Relaxed structures from a DFT study of InGaZnO4 (R3m) with Si on 25% of the Ga sites (3.1×10²¹ cm⁻³); crystal with Ga and Zn in separate layers, periodic array of neutral dopants, at the undoped r2SCAN lattice

They can include metastable forms, forms that only their symmetry keeps from distorting, and reference structures, such as a clean host or a free molecule. Many lattices were held, and may come from another functional.

A doped cell (Ga3In4Zn4SiO16), relaxed in r2SCAN on the undoped crystal's lattice:
{"group": "R3m", "cell": {"a": 6.621, "c": 25.765}, "sites": [["Ga", "9b", 0.0014, 0.5007, 0.0685], ["In", "3a", 0, 0, 0.2859], ["In", "9b", 0.0001, 0.5, 0.2842], ["O", "3a", 0, 0, 0.1398], ["O", "3a", 0, 0, 0.403], ["O", "3a", 0, 0, 0.5758], ["O", "3a", 0, 0, 0.9972], ["O", "9b", 0.1671, 0.3342, 0.9104], ["O", "9b", 0.1697, 0.3393, 0.4769], ["O", "9b", 0.1698, 0.3396, 0.3275], ["O", "9b", 0.1844, 0.3688, 0.7355], ["Si", "3a", 0, 0, 0.0678], ["Zn", "3a", 0, 0, 0.4994], ["Zn", "9b", 0.1683, 0.3365, 0.834]]}
